Relaxed structures: LiCu2Si

In LiCu2Si, every Cu atom was replaced by Ni, Pd or Ag. Each began in the structure of LiCu2Si, and the atoms and the lattice relaxed within its symmetry.

LiCu2Si (Fm-3m), relaxed in PBEsol (VASP):
{"group": "Fm-3m", "cell": {"a": 5.687}, "sites": [["Cu", "8c", 0.25, 0.25, 0.25], ["Li", "4b", 0, 0, 0.5], ["Si", "4a", 0, 0, 0]]}

LiCu2Si (Fm-3m), relaxed in LDA (ABINIT):
{"group": "Fm-3m", "cell": {"a": 5.606}, "sites": [["Cu", "8c", 0.25, 0.25, 0.25], ["Li", "4b", 0, 0, 0.5], ["Si", "4a", 0, 0, 0]]}

LiCu2Si (Fm-3m), relaxed in r2SCAN (GPAW):
{"group": "Fm-3m", "cell": {"a": 5.724}, "sites": [["Cu", "8c", 0.25, 0.25, 0.25], ["Li", "4b", 0, 0, 0.5], ["Si", "4a", 0, 0, 0]]}

LiNi2Si (Fm-3m), relaxed in PBEsol (VASP):
{"group": "Fm-3m", "cell": {"a": 5.481}, "sites": [["Li", "4b", 0, 0, 0.5], ["Ni", "8c", 0.25, 0.25, 0.25], ["Si", "4a", 0, 0, 0]]}

LiNi2Si (Fm-3m), relaxed in LDA (ABINIT):
{"group": "Fm-3m", "cell": {"a": 5.415}, "sites": [["Li", "4b", 0, 0, 0.5], ["Ni", "8c", 0.25, 0.25, 0.25], ["Si", "4a", 0, 0, 0]]}

LiPd2Si (Fm-3m), relaxed in PBEsol (VASP):
{"group": "Fm-3m", "cell": {"a": 5.876}, "sites": [["Li", "4b", 0, 0, 0.5], ["Pd", "8c", 0.25, 0.25, 0.25], ["Si", "4a", 0, 0, 0]]}

LiPd2Si (Fm-3m), relaxed in LDA (ABINIT):
{"group": "Fm-3m", "cell": {"a": 5.819}, "sites": [["Li", "4b", 0, 0, 0.5], ["Pd", "8c", 0.25, 0.25, 0.25], ["Si", "4a", 0, 0, 0]]}

LiAg2Si (Fm-3m), relaxed in PBEsol (VASP):
{"group": "Fm-3m", "cell": {"a": 6.172}, "sites": [["Ag", "8c", 0.25, 0.25, 0.25], ["Li", "4b", 0, 0, 0.5], ["Si", "4a", 0, 0, 0]]}

LiAg2Si (Fm-3m), relaxed in LDA (ABINIT):
{"group": "Fm-3m", "cell": {"a": 6.1}, "sites": [["Ag", "8c", 0.25, 0.25, 0.25], ["Li", "4b", 0, 0, 0.5], ["Si", "4a", 0, 0, 0]]}

LiNi2Si (Fm-3m), held on the lattice of LiCu2Si, spin-polarized, relaxed in PBEsol (VASP):
{"group": "Fm-3m", "cell": {"a": 5.687}, "sites": [["Li", "4b", 0, 0, 0.5], ["Ni", "8c", 0.25, 0.25, 0.25], ["Si", "4a", 0, 0, 0]]}

LiNi2Si (Fm-3m), held on the lattice of LiCu2Si, spin-polarized, relaxed in LDA (ABINIT):
{"group": "Fm-3m", "cell": {"a": 5.607}, "sites": [["Li", "4b", 0, 0, 0.5], ["Ni", "8c", 0.25, 0.25, 0.25], ["Si", "4a", 0, 0, 0]]}
